Relaxed structures: FeCo2Pt3Ni2

Films of FeCo2Pt3Ni2 with (110) faces were cut to different thicknesses. Each has the bulk's composition, and bare surfaces. The in-plane lattice was held at the bulk's, and all atoms relaxed.

FeCo2Pt3Ni2 (P4mm), spin-polarized, relaxed in r2SCAN:
{"group": "P4mm", "cell": {"a": 2.742, "c": 13.595}, "sites": [["Co", "1b", 0.5, 0.5, 0.6039], ["Co", "1b", 0.5, 0.5, 0.8692], ["Fe", "1a", 0, 0, 0.5002], ["Ni", "1b", 0.5, 0.5, 0.1335], ["Ni", "1b", 0.5, 0.5, 0.3939], ["Pt", "1a", 0, 0, 0.0025], ["Pt", "1a", 0, 0, 0.2605], ["Pt", "1a", 0, 0, 0.7363]]}

FeCo2Pt3Ni2 (P4mm), spin-polarized, relaxed in PBEsol:
{"group": "P4mm", "cell": {"a": 2.669, "c": 13.947}, "sites": [["Co", "1b", 0.5, 0.5, 0.609], ["Co", "1b", 0.5, 0.5, 0.8708], ["Fe", "1a", 0, 0, 0.5013], ["Ni", "1b", 0.5, 0.5, 0.1303], ["Ni", "1b", 0.5, 0.5, 0.3894], ["Pt", "1a", 0, 0, 0.2586], ["Pt", "1a", 0, 0, 0.7408], ["Pt", "1a", 0, 0, 0.9998]]}

The (110) surface of FeCo2Pt3Ni2 (P4mm), 3.8 Å film, spin-polarized, relaxed in r2SCAN:
16
Lattice="13.5947 0 0 0 3.8783 0 0 0 14.8876" pbc="T T F"
Fe 6.842 1.939 6.241
Pt 3.66 1.939 6.491
Pt 9.905 1.939 6.496
Pt 13.583 1.939 6.539
Co 1.832 0 6.58
Ni 8.14 0 6.648
Ni 11.765 0 6.616
Co 5.449 0 6.664
Co 5.449 1.939 8.223
Ni 8.14 1.939 8.239
Pt 13.583 0 8.349
Co 1.832 1.939 8.307
Ni 11.765 1.939 8.272
Pt 3.66 0 8.396
Pt 9.905 0 8.391
Fe 6.842 0 8.646

The (110) surface of FeCo2Pt3Ni2 (P4mm), 3.8 Å film, spin-polarized, relaxed in PBEsol:
16
Lattice="13.9467 0 0 0 3.7751 0 0 0 14.8876" pbc="T T F"
Fe 7.014 1.888 6.224
Pt 3.808 1.888 6.516
Pt 10.169 1.888 6.515
Pt 13.881 1.888 6.542
Ni 8.342 0 6.648
Ni 12.017 0 6.639
Co 1.864 0 6.742
Co 5.665 0 6.7
Co 1.864 1.888 8.146
Co 5.665 1.888 8.188
Ni 8.342 1.888 8.239
Ni 12.017 1.888 8.249
Pt 13.881 0 8.345
Pt 3.808 0 8.372
Pt 10.169 0 8.373
Fe 7.014 0 8.663

The (110) surface of FeCo2Pt3Ni2 (P4mm), 5.7 Å film, spin-polarized, relaxed in r2SCAN:
24
Lattice="13.5947 0 0 0 3.8783 0 0 0 16.7752" pbc="T T F"
Fe 6.852 1.939 6.35
Co 1.801 0 6.517
Co 5.329 0 6.466
Ni 11.805 0 6.498
Pt 3.624 1.939 6.482
Pt 9.983 1.939 6.503
Pt 13.566 1.939 6.518
Ni 8.228 0 6.578
Pt 3.619 0 8.388
Fe 6.77 0 8.388
Pt 10.028 0 8.388
Pt 13.571 0 8.388
Co 1.79 1.939 8.388
Co 5.434 1.939 8.388
Ni 8.17 1.939 8.388
Ni 11.773 1.939 8.388
Ni 8.228 0 10.197
Co 1.801 0 10.258
Co 5.329 0 10.31
Ni 11.805 0 10.277
Pt 3.624 1.939 10.293
Pt 9.983 1.939 10.273
Pt 13.566 1.939 10.257
Fe 6.852 1.939 10.425

The (110) surface of FeCo2Pt3Ni2 (P4mm), 5.7 Å film, spin-polarized, relaxed in PBEsol:
24
Lattice="13.9467 0 0 0 3.7751 0 0 0 16.7752" pbc="T T F"
Fe 6.967 1.888 6.446
Pt 3.664 1.888 6.509
Pt 10.306 1.888 6.528
Pt 13.943 1.888 6.537
Co 1.819 0 6.591
Co 5.472 0 6.573
Ni 8.472 0 6.632
Ni 12.13 0 6.597
Pt 0.024 0 8.388
Pt 3.635 0 8.388
Fe 6.927 0 8.388
Pt 10.323 0 8.388
Co 1.827 1.888 8.388
Co 5.48 1.888 8.388
Ni 8.456 1.888 8.388
Ni 12.113 1.888 8.388
Ni 8.472 0 10.143
Co 1.819 0 10.185
Co 5.472 0 10.202
Ni 12.13 0 10.178
Pt 10.306 1.888 10.247
Pt 13.943 1.888 10.238
Pt 3.664 1.888 10.266
Fe 6.967 1.888 10.33

The (110) surface of FeCo2Pt3Ni2 (P4mm), 7.6 Å film, spin-polarized, relaxed in r2SCAN:
32
Lattice="13.5947 0 0 0 3.8783 0 0 0 18.6628" pbc="T T F"
Fe 6.883 1.939 6.284
Co 5.337 0 6.416
Co 1.797 0 6.54
Ni 11.767 0 6.528
Pt 0.008 1.939 6.51
Pt 3.592 1.939 6.458
Pt 9.969 1.939 6.471
Ni 8.237 0 6.551
Co 5.424 1.939 8.229
Co 1.787 1.939 8.349
Ni 8.181 1.939 8.341
Ni 11.764 1.939 8.305
Pt 3.642 0 8.369
Fe 6.763 0 8.36
Pt 10.039 0 8.371
Pt 13.566 0 8.398
Co 1.787 0 10.313
Ni 8.181 0 10.322
Pt 3.642 1.939 10.294
Fe 6.763 1.939 10.303
Pt 10.039 1.939 10.291
Pt 13.566 1.939 10.265
Co 5.424 0 10.434
Ni 11.764 0 10.358
Co 1.797 1.939 12.122
Ni 8.237 1.939 12.112
Ni 11.767 1.939 12.135
Pt 0.008 0 12.153
Pt 3.592 0 12.205
Pt 9.969 0 12.192
Co 5.337 1.939 12.247
Fe 6.883 0 12.379

The (110) surface of FeCo2Pt3Ni2 (P4mm), 7.6 Å film, spin-polarized, relaxed in PBEsol:
32
Lattice="13.9467 0 0 0 3.7751 0 0 0 18.6628" pbc="T T F"
Fe 6.973 1.888 6.403
Pt 3.699 1.888 6.513
Pt 10.306 1.888 6.511
Pt 13.908 1.888 6.535
Co 1.816 0 6.628
Co 5.503 0 6.614
Ni 8.484 0 6.626
Ni 12.106 0 6.632
Co 1.815 1.888 8.268
Co 5.494 1.888 8.336
Ni 8.457 1.888 8.345
Pt 0.015 0 8.404
Pt 3.633 0 8.393
Fe 6.957 0 8.393
Pt 10.302 0 8.392
Ni 12.106 1.888 8.381
Co 5.494 0 10.327
Ni 8.457 0 10.317
Ni 12.106 0 10.282
Pt 0.015 1.888 10.259
Pt 3.633 1.888 10.27
Fe 6.957 1.888 10.27
Pt 10.302 1.888 10.271
Co 1.815 0 10.394
Co 1.816 1.888 12.034
Co 5.503 1.888 12.048
Ni 8.484 1.888 12.037
Ni 12.106 1.888 12.031
Pt 3.699 0 12.15
Pt 13.908 0 12.128
Pt 10.306 0 12.152
Fe 6.973 0 12.26

The (110) surface of FeCo2Pt3Ni2 (P4mm), 9.4 Å film, spin-polarized, relaxed in r2SCAN:
40
Lattice="13.5947 0 0 0 3.8783 0 0 0 20.5505" pbc="T T F"
Fe 6.902 1.939 6.261
Co 5.326 0 6.377
Pt 3.567 1.939 6.427
Co 1.78 0 6.513
Ni 8.253 0 6.51
Ni 11.779 0 6.505
Pt 0.007 1.939 6.512
Pt 9.972 1.939 6.455
Co 5.428 1.939 8.167
Pt 3.619 0 8.332
Fe 6.779 0 8.307
Ni 11.759 1.939 8.307
Pt 10.042 0 8.353
Pt 13.576 0 8.386
Co 1.796 1.939 8.391
Ni 8.193 1.939 8.36
Co 1.797 0 10.275
Co 5.378 0 10.275
Ni 8.202 0 10.275
Ni 11.786 0 10.275
Pt 3.642 1.939 10.275
Fe 6.732 1.939 10.275
Pt 10.041 1.939 10.275
Pt 13.554 1.939 10.275
Pt 3.619 0 12.218
Fe 6.779 0 12.243
Pt 10.042 0 12.198
Pt 13.576 0 12.164
Co 1.796 1.939 12.159
Ni 8.193 1.939 12.191
Ni 11.759 1.939 12.244
Co 5.428 1.939 12.384
Co 1.78 0 14.038
Ni 8.253 0 14.04
Ni 11.779 0 14.045
Pt 0.007 1.939 14.038
Pt 3.567 1.939 14.123
Pt 9.972 1.939 14.096
Co 5.326 0 14.174
Fe 6.902 1.939 14.29

The (110) surface of FeCo2Pt3Ni2 (P4mm), 9.4 Å film, spin-polarized, relaxed in PBEsol:
40
Lattice="13.9467 0 0 0 3.7751 0 0 0 20.5505" pbc="T T F"
Pt 3.661 1.888 6.506
Fe 7.002 1.888 6.457
Pt 10.295 1.888 6.502
Pt 13.937 1.888 6.526
Co 1.803 0 6.616
Co 5.5 0 6.612
Ni 12.116 0 6.612
Ni 8.491 0 6.664
Co 1.807 1.888 8.326
Co 5.461 1.888 8.34
Pt 0.003 0 8.401
Pt 3.623 0 8.388
Fe 6.946 0 8.404
Pt 10.334 0 8.389
Ni 8.496 1.888 8.406
Ni 12.116 1.888 8.355
Co 1.797 0 10.275
Co 5.45 0 10.275
Ni 8.501 0 10.275
Ni 12.132 0 10.275
Pt 0.004 1.888 10.275
Pt 3.613 1.888 10.275
Fe 6.929 1.888 10.275
Pt 10.351 1.888 10.275
Pt 0.003 0 12.15
Fe 6.946 0 12.146
Ni 8.496 1.888 12.145
Pt 3.623 0 12.163
Pt 10.334 0 12.162
Co 1.807 1.888 12.224
Co 5.461 1.888 12.21
Ni 12.116 1.888 12.196
Co 1.803 0 13.935
Co 5.5 0 13.938
Ni 8.491 0 13.886
Ni 12.116 0 13.939
Pt 3.661 1.888 14.045
Pt 10.295 1.888 14.049
Pt 13.937 1.888 14.024
Fe 7.002 1.888 14.094
